Relaxed structures: SbTe2

In SbTe2, one Sb atom in 9 was replaced by Si or Pb. All runs used one cell of 27 atoms, in which the atoms and the lattice relaxed.

Si substituting for Sb in SbTe2 (P-3m1), 1 in 9, relaxed in PBEsol (VASP):
{"group": "R-3m", "cell": {"a": 12.863, "c": 16.992}, "sites": [["Sb", "6c", 0, 0, 0.3372], ["Sb", "18f", 0, 0.3327, 0], ["Si", "3a", 0, 0, 0], ["Te", "18h", 0.103, 0.2061, 0.0971], ["Te", "18h", 0.1055, 0.5527, 0.1085], ["Te", "18h", 0.1102, 0.2204, 0.771]]}

Pb substituting for Sb in SbTe2 (P-3m1), 1 in 9, relaxed in PBEsol (VASP):
{"group": "R-3m", "cell": {"a": 13.094, "c": 16.834}, "sites": [["Pb", "3a", 0, 0, 0], ["Sb", "6c", 0, 0, 0.3315], ["Sb", "18f", 0, 0.3331, 0], ["Te", "18h", 0.105, 0.5525, 0.7737], ["Te", "18h", 0.1094, 0.2188, 0.4361], ["Te", "18h", 0.1101, 0.555, 0.4391]]}
